Computed properties of Nb3Mo3PtAl (R3)

The starting structure is that of Mo3Al (Pm-3n), with half of the Al replaced by Pt and half of the Mo replaced by Nb in one ordered arrangement.

Method
Structure relaxed by PBE in the program VASP. Relaxed separately: the machine-learned potential PET-OMAD-S.

Computing times, on virtual CPUs of a shared server
Method | k-points | One run
PBE (VASP) | 8×8×8 | 2.7 min on 2 CPUs
r2SCAN (VASP) | 8×8×8 | 2.9 min on 6 CPUs
PET-OMAD-S | n/a | under 1 s on 1 CPU
One run is the wall time to compute the 8-atom cell from scratch, at fixed geometry with those k-points, plus any analysis of its bands, orbitals and charges, which differs between methods.

The density of states is a broadened average over interpolated bands, and can be 20% or more from the value at the Fermi level itself.

Structure
Trigonal, R3 (No. 146, hexagonal axes), with a = 7.205 Å, c = 8.779 Å
Al 3a (0, 0, 0.498)
Nb 9b (0.4107, 0.3318, 0.085)
Mo 9b (0.0071, 0.2522, 0.250)
Pt 3a (0, 0, 0.999)

Properties
Formation energy (eV/atom): PBE gives −0.259, PET-OMAD-S gives −0.288
Volume per atom (Å³): PBE gives 16.44, PET-OMAD-S gives 15.97
Bulk modulus (GPa): PET-OMAD-S gives 203
Density of states at E_F (states/eV per atom): PBE gives 1.23

It has no band gap in PBE, and the states at the Fermi level are mainly Mo d and Nb d.

Stability
At 0 K, PET-OMAD-S finds no imaginary vibration in a supercell of 64 atoms.